Computed properties of Eu3Ga (Fm-3m)

This crystal was modelled from Sr3Ga (Fm-3m; itself made from Sr3In by substitution) by replacing Sr by Eu.

VASP relaxed the cell in PBEsol, with PBE PAW potentials (Ga_d, Eu), a 500 eV cutoff, Gaussian smearing of 0.1 eV. A copy was also relaxed with the machine-learned potential SevenNet-l3i5.

Computing times, on virtual CPUs of a shared Intel Xeon server
Method | k-points | One run
PBEsol (VASP) | 9×9×9 | 4.4 min on 4 CPUs
SevenNet-l3i5 | n/a | under 1 s on 1 CPU
One run is the wall time to compute the 4-atom cell from scratch, at fixed geometry with those k-points, plus any analysis of its bands, orbitals and charges, which differs between methods.

A machine-learned potential finds that this structure, once disturbed, distorts and gains at least 102 meV per atom. PBEsol: Without U the 4f levels lie too near the Fermi level. The Fermi velocity is from interpolated bands, which at times puts it 10 to 20% too low. The density of states is a broadened average over interpolated bands, and can be 20% or more from the value at the Fermi level itself. Bulk Eu3Ga was computed with parallel spins. At its relaxed geometry under PBEsol, one antiparallel start ends about 115 meV per magnetic atom higher, and no other order was tried.

{"space_group": "Fm-3m (No. 225)", "abc_angstrom": [7.582, 7.582, 7.582], "angles": [90, 90, 90], "sites": [["Ga", "4a", 0, 0, 0], ["Eu", "8c", 0.25, 0.25, 0.25], ["Eu", "4b", 0, 0, 0.5]]}

Property | PBEsol | SevenNet-l3i5
Formation energy (eV/atom) | −0.226 | −0.176
Spin moment per atom (μB) | 5.49 | n/a
Volume per atom (Å³) | 27.24 | 30.83
Bulk modulus (GPa) | n/a | 24
Density of states at E_F (states/eV per atom) | 0.98 | n/a
Mean Fermi velocity (10⁵ m/s) | 2.4 | n/a

It has no band gap in PBEsol, and the states at the Fermi level are mainly Eu f and Eu d.

At 0 K, SevenNet-l3i5 finds it unstable, with imaginary vibration in a supercell of 32 atoms (down to 29i cm⁻¹).